Relaxed structures: Sr2CdO3

Films of Sr2CdO3 with (10-10) faces were cut to different thicknesses. Each has the bulk's composition, and bare surfaces. Indices refer to the conventional cell of the ordered crystal (P-3m1). On the cubic axes of the simpler crystal in which Sr and Cd aren't told apart, (10-10) is of the type {211}. The in-plane lattice was held at the bulk's, and all atoms relaxed.

Sr2CdO3 (P-3m1), relaxed in r2SCAN+rVV10:
{"group": "P-3m1", "cell": {"a": 3.551, "c": 8.459}, "sites": [["Cd", "1a", 0, 0, 0], ["O", "1b", 0, 0, 0.5], ["O", "2d", "1/3", "2/3", 0.849], ["Sr", "2d", "1/3", "2/3", 0.3217]]}

The (10-10) surface of Sr2CdO3 (P-3m1), 6.1 Å film, relaxed in HSE06:
12
Lattice="3.5567 0 0 0 8.5126 0 0 0 18.1222" pbc="T T F"
O 0 8.502 6.679
Sr 0 2.619 6.828
O 1.778 4.166 6.976
Sr 0 5.922 7.522
Cd 1.778 0.164 7.844
O 1.778 6.799 9.036
O 0 1.713 9.086
Cd 0 8.348 10.278
Sr 1.778 2.591 10.6
O 0 4.347 11.147
Sr 1.778 5.893 11.294
O 1.778 0.011 11.444

The (10-10) surface of Sr2CdO3 (P-3m1), 6.1 Å film, relaxed in PBEsol:
12
Lattice="3.5487 0 0 0 8.413 0 0 0 18.1222" pbc="T T F"
O 0 8.352 6.704
Sr 0 2.583 6.805
O 1.774 4.117 6.979
Sr 0 5.86 7.548
Cd 1.774 0.192 7.885
O 0 1.715 9.055
O 1.774 6.698 9.067
Cd 0 8.221 10.238
Sr 1.774 2.553 10.574
O 0 4.296 11.144
Sr 1.774 5.83 11.317
O 1.774 0.061 11.418

The (10-10) surface of Sr2CdO3 (P-3m1), 6.1 Å film, relaxed in r2SCAN:
12
Lattice="3.5644 0 0 0 8.4987 0 0 0 18.1222" pbc="T T F"
O 0 8.445 6.69
Sr 0 2.605 6.797
O 1.782 4.154 6.98
Sr 0 5.915 7.539
Cd 1.782 0.192 7.868
O 0 1.707 9.058
O 1.782 6.792 9.065
Cd 0 8.306 10.254
Sr 1.782 2.584 10.583
O 0 4.344 11.142
Sr 1.782 5.894 11.325
O 1.782 0.054 11.433

The (10-10) surface of Sr2CdO3 (P-3m1), 6.1 Å film, relaxed in r2SCAN+rVV10:
12
Lattice="3.5514 0 0 0 8.4588 0 0 0 18.1222" pbc="T T F"
O 0 8.383 6.694
Sr 0 2.579 6.781
O 1.776 4.124 7
Sr 0 5.875 7.568
Cd 1.776 0.194 7.876
O 0 1.695 9.037
O 1.776 6.763 9.085
Cd 0 8.265 10.246
Sr 1.776 2.584 10.555
O 0 4.335 11.122
Sr 1.776 5.88 11.341
O 1.776 0.075 11.428

The (10-10) surface of Sr2CdO3 (P-3m1), 9.2 Å film, relaxed in HSE06:
18
Lattice="3.5567 0 0 0 8.5126 0 0 0 21.1954" pbc="T T F"
O 0 8.5 6.409
Sr 0 2.325 6.676
O 1.778 3.741 7.444
Cd 1.778 8.288 7.586
Sr 0 5.458 8.247
O 0 1.277 8.954
O 1.778 6.834 9.192
Sr 1.778 2.718 9.797
Cd 0 0 10.598
O 0 4.256 10.598
Sr 1.778 5.794 11.398
O 1.778 1.678 12.003
O 0 7.235 12.241
Sr 0 3.054 12.948
Cd 1.778 0.225 13.61
O 1.778 4.772 13.752
Sr 0 6.187 14.52
O 0 0.013 14.787

The (10-10) surface of Sr2CdO3 (P-3m1), 9.2 Å film, relaxed in PBEsol:
18
Lattice="3.5487 0 0 0 8.413 0 0 0 21.1954" pbc="T T F"
O 0 8.348 6.439
Sr 0 2.304 6.675
O 1.774 3.714 7.451
Cd 1.774 8.251 7.652
Sr 0 5.459 8.233
O 0 1.267 8.926
O 1.774 6.78 9.251
Sr 1.774 2.703 9.781
Cd 0 0 10.598
O 0 4.207 10.598
Sr 1.774 5.71 11.415
O 1.774 1.633 11.944
O 0 7.146 12.269
Sr 0 2.954 12.962
Cd 1.774 0.162 13.544
O 1.774 4.699 13.745
Sr 0 6.109 14.521
O 0 0.065 14.756

The (10-10) surface of Sr2CdO3 (P-3m1), 9.2 Å film, relaxed in r2SCAN:
18
Lattice="3.5644 0 0 0 8.4987 0 0 0 21.1954" pbc="T T F"
O 0 8.448 6.427
Sr 0 2.331 6.649
O 1.782 3.763 7.428
Cd 1.782 8.346 7.644
Sr 0 5.516 8.215
O 0 1.281 8.921
O 1.782 6.865 9.245
Sr 1.782 2.735 9.777
Cd 0 0 10.598
O 0 4.249 10.598
Sr 1.782 5.764 11.418
O 1.782 1.634 11.95
O 0 7.218 12.274
Sr 0 2.982 12.98
Cd 1.782 0.153 13.552
O 1.782 4.736 13.767
Sr 0 6.168 14.547
O 0 0.051 14.768

The (10-10) surface of Sr2CdO3 (P-3m1), 9.2 Å film, relaxed in r2SCAN+rVV10:
18
Lattice="3.5514 0 0 0 8.4588 0 0 0 21.1954" pbc="T T F"
O 0 8.387 6.447
Sr 0 2.326 6.647
O 1.776 3.764 7.429
Cd 1.776 8.335 7.676
Sr 0 5.523 8.21
O 0 1.282 8.909
O 1.776 6.858 9.279
Sr 1.776 2.733 9.769
Cd 0 0 10.598
O 0 4.229 10.598
Sr 1.776 5.726 11.426
O 1.776 1.601 11.916
O 0 7.177 12.286
Sr 0 2.936 12.986
Cd 1.776 0.124 13.519
O 1.776 4.695 13.767
Sr 0 6.133 14.549
O 0 0.072 14.748

The (10-10) surface of Sr2CdO3 (P-3m1), 12.3 Å film, relaxed in r2SCAN+rVV10:
24
Lattice="3.5514 0 0 0 8.4588 0 0 0 24.2687" pbc="T T F"
O 0 8.296 6.519
Sr 0 2.279 6.645
O 1.776 3.733 7.423
Cd 1.776 8.332 7.757
Sr 0 5.536 8.228
O 0 1.288 8.903
O 1.776 6.85 9.374
Sr 1.776 2.726 9.72
O 0 4.262 10.555
Cd 0 8.434 10.659
Sr 1.776 5.715 11.501
O 1.776 1.254 11.764
O 0 7.205 12.505
Sr 0 2.744 12.767
Cd 1.776 0.025 13.609
O 1.776 4.196 13.713
Sr 0 5.733 14.548
O 0 1.609 14.895
O 1.776 7.17 15.366
Sr 1.776 2.923 16.041
Cd 0 0.126 16.512
O 0 4.726 16.845
Sr 1.776 6.18 17.623
O 1.776 0.163 17.75

The (10-10) surface of Sr2CdO3 (P-3m1), 15.4 Å film, relaxed in HSE06:
30
Lattice="3.5567 0 0 0 8.5126 0 0 0 27.342" pbc="T T F"
Sr 0 1.814 6.583
O 0 7.865 6.662
O 1.778 3.299 7.116
Sr 0 5.391 7.59
Cd 1.778 8.065 7.972
O 0 1.049 8.96
O 1.778 6.158 8.95
Sr 1.778 2.737 9.6
O 0 3.992 10.7
Cd 0 0.127 10.888
Sr 1.778 5.636 11.284
O 1.778 1.251 11.822
O 0 7.179 12.446
Sr 0 2.795 12.81
Cd 1.778 0 13.671
O 1.778 4.256 13.671
Sr 0 5.717 14.532
O 0 1.334 14.896
O 1.778 7.262 15.52
Sr 1.778 2.877 16.058
Cd 0 8.385 16.454
O 0 4.521 16.642
Sr 1.778 5.775 17.743
O 1.778 2.354 18.392
O 0 7.463 18.382
Cd 1.778 0.447 19.37
Sr 0 3.121 19.752
O 1.778 5.214 20.226
O 0 0.648 20.68
Sr 0 6.699 20.759

The (10-10) surface of Sr2CdO3 (P-3m1), 15.4 Å film, relaxed in PBEsol:
30
Lattice="3.5487 0 0 0 8.413 0 0 0 27.342" pbc="T T F"
Sr 0 1.79 6.604
O 0 7.745 6.697
O 1.774 3.264 7.151
Sr 0 5.34 7.62
Cd 1.774 7.987 8.022
O 0 1.054 8.964
O 1.774 6.073 8.99
Sr 1.774 2.723 9.611
O 0 3.956 10.721
Cd 0 0.111 10.878
Sr 1.774 5.586 11.313
O 1.774 1.243 11.807
O 0 7.095 12.464
Sr 0 2.752 12.805
Cd 1.774 0 13.671
O 1.774 4.207 13.671
Sr 0 5.661 14.537
O 0 1.318 14.878
O 1.774 7.17 15.535
Sr 1.774 2.827 16.029
Cd 0 8.302 16.464
O 0 4.457 16.621
Sr 1.774 5.69 17.731
O 1.774 2.34 18.352
O 0 7.359 18.378
Cd 1.774 0.426 19.32
Sr 0 3.073 19.722
O 1.774 5.149 20.191
O 0 0.668 20.645
Sr 0 6.623 20.738

The (10-10) surface of Sr2CdO3 (P-3m1), 15.4 Å film, relaxed in r2SCAN:
30
Lattice="3.5644 0 0 0 8.4987 0 0 0 27.342" pbc="T T F"
Sr 0 1.84 6.565
O 0 7.862 6.662
O 1.782 3.331 7.125
Sr 0 5.419 7.613
Cd 1.782 8.103 7.983
O 0 1.074 8.944
O 1.782 6.201 8.988
Sr 1.782 2.753 9.596
O 0 4.011 10.698
Cd 0 0.11 10.864
Sr 1.782 5.646 11.31
O 1.782 1.25 11.793
O 0 7.18 12.471
Sr 0 2.782 12.794
Cd 1.782 0 13.671
O 1.782 4.249 13.671
Sr 0 5.716 14.548
O 0 1.319 14.871
O 1.782 7.249 15.549
Sr 1.782 2.852 16.032
Cd 0 8.389 16.478
O 0 4.488 16.644
Sr 1.782 5.745 17.746
O 1.782 2.298 18.355
O 0 7.424 18.398
Cd 1.782 0.395 19.359
Sr 0 3.08 19.729
O 1.782 5.168 20.217
O 0 0.637 20.68
Sr 0 6.659 20.777

The (10-10) surface of Sr2CdO3 (P-3m1), 15.4 Å film, relaxed in r2SCAN+rVV10:
30
Lattice="3.5514 0 0 0 8.4588 0 0 0 27.342" pbc="T T F"
Sr 0 1.91 6.587
O 0 7.882 6.676
O 1.776 3.397 7.18
Sr 0 5.459 7.713
Cd 1.776 8.146 7.987
O 0 1.118 8.948
O 1.776 6.297 9.077
Sr 1.776 2.76 9.622
O 0 4.034 10.7
Cd 0 0.092 10.845
Sr 1.776 5.645 11.361
O 1.776 1.246 11.775
O 0 7.164 12.5
Sr 0 2.763 12.779
Cd 1.776 0 13.671
O 1.776 4.229 13.671
Sr 0 5.695 14.563
O 0 1.295 14.842
O 1.776 7.213 15.567
Sr 1.776 2.814 15.981
Cd 0 8.367 16.497
O 0 4.425 16.642
Sr 1.776 5.699 17.72
O 1.776 2.162 18.265
O 0 7.341 18.394
Cd 1.776 0.313 19.355
Sr 0 3 19.629
O 1.776 5.062 20.162
O 0 0.577 20.666
Sr 0 6.549 20.755
